Cu6TeSe5 (P3m1)

The starting structure is that of CuSe (P6_3/mmc), with 1/6 of the Se replaced by Te in one ordered arrangement.

How was it computed?
The geometry is from PBE (VASP, 500 eV cutoff) under symmetry constraints. Values from the machine-learned potential PET-MAD-S 1.6 follow a separate relaxation.

Computing times, on virtual CPUs of a shared server
Method | k-points | One run
PBE (VASP) | 9×9×2 | 4.1 min on 2 CPUs
PET-MAD-S 1.6 | n/a | under 1 s on 1 CPU
One run is the wall time to compute the 12-atom cell from scratch, at fixed geometry with those k-points, plus any analysis of its bands, orbitals and charges, which differs between methods.

A machine-learned potential finds that this structure, once disturbed, distorts and gains at least 14 meV per atom. The density of states is a broadened average over interpolated bands, and can be 20% or more from the value at the Fermi level itself.

What does the calculation predict?
Method | Formation energy (eV/atom) | Volume per atom (Å³) | Density of states within 0.4 eV of E_F (states/eV per atom)
PBE | −0.119 | 21.11 | 0.36
PET-MAD-S 1.6 | −0.170 | 20.48 | n/a

It has no band gap in PBE, and the states at the Fermi level are mainly Cu d and Se p.

What is known of its stability?
At 0 K, PET-MAD-S 1.6 finds a vibration that is very soft or unstable.

Where are the atoms?
The crystal is trigonal (P3m1). Its primitive cell in POSCAR format:
Cu6TeSe5
1.0
-2.0205 3.4995 0
-2.0205 -3.4995 0
0 0 17.9118
Cu Se Te
6 5 1
Direct
0.6667 0.3333 0.2684
0.3333 0.6667 0.7283
0.6667 0.3333 0.6244
0.3333 0.6667 0.1046
0.3333 0.6667 0.3813
0.6667 0.3333 0.8988
0.6667 0.3333 0.7592
0.3333 0.6667 0.2429
0 0 0.0688
0 0 0.4222
0 0 0.9324
0 0 0.5685